MgInNO (Pmc21)

This crystal was modelled from ZnInNO (Pmc21) by replacing Zn by Mg.

The geometry is from r2SCAN (our DFT code, 500 eV cutoff) under symmetry constraints. Values from the hybrid HSE06 (our DFT code), PBEsol (VASP) and the hybrid HISS+SOC (our DFT code) follow a separate relaxation.

Computing times, on virtual CPUs of a shared AMD EPYC server
Method | k-points | One run
r2SCAN (our DFT code) | 7×4×5 | 48 s on 1 CPU
r2SCAN (VASP) | 7×4×5 | not given
PBEsol (VASP) | 7×4×5 | not given
mBJ (VASP) | 7×4×5 | not given
TASK (VASP) | 7×4×5 | not given
HSE06 (our DFT code) | 5×3×3 | 69 s on 1 CPU
HISS+SOC (our DFT code) | 5×3×3 | 3.7 min on 2 CPUs
One run is the wall time to compute the 8-atom cell from scratch, at fixed geometry with those k-points, plus any analysis of its bands, orbitals and charges, which differs between methods. Semilocal runs correct the energies, forces and stresses of HSE06 (our DFT code) and HISS+SOC (our DFT code) for a coarse k-mesh, and a single run's time leaves them out.

HISS is a doubly range-separated hybrid on PBE, with exact exchange only at middle range. The HSE06 k-mesh is coarse, which can put its gap about 0.1 eV off.

data_MgInNO
_symmetry_space_group_name_H-M 'Pmc21'
_symmetry_Int_Tables_number 26
_cell_length_a 3.469
_cell_length_b 5.898
_cell_length_c 5.444
_cell_angle_alpha 90
_cell_angle_beta 90
_cell_angle_gamma 90
loop_
_atom_site_label
_atom_site_fract_x
_atom_site_fract_y
_atom_site_fract_z
N1 0.5 0.683 0.3972
O1 0 0.1567 0.379
Mg1 0 0.1634 0.0067
In1 0.5 0.6588 0.011

Mg has 2 N at 2.05 and 2 O at 2.01 to 2.03 Å; In has 2 N at 2.11 and 2 O at 2.17 Å.

At 0 K, r2SCAN finds no imaginary vibration at the zone centre.

Property | r2SCAN | HSE06 | PBEsol | HISS+SOC
Band gap (eV) | 0.95 | 1.76 | 0.48 | 2.60
Formation energy (eV/atom) | −1.299 | −1.131 | −1.190 | n/a
Volume per atom (Å³) | 13.92 | 13.87 | 13.93 | 13.65
Bulk modulus (GPa) | n/a | n/a | 119 | n/a
Harmonic-mean electron mass (m_e) | 0.178 | 0.204 | 0.138 | 0.241
Harmonic-mean hole mass (m_e) | n/a | 1.45 | n/a | 1.42
Shear modulus (GPa) | n/a | n/a | 43 | n/a
Debye temperature from elasticity (K) | n/a | n/a | 408 | n/a

In r2SCAN the gap is nearly direct; the valence edge is mainly N p. PBEsol+U+D4 in our DFT code has no result, as its dispersion term jumps near this geometry.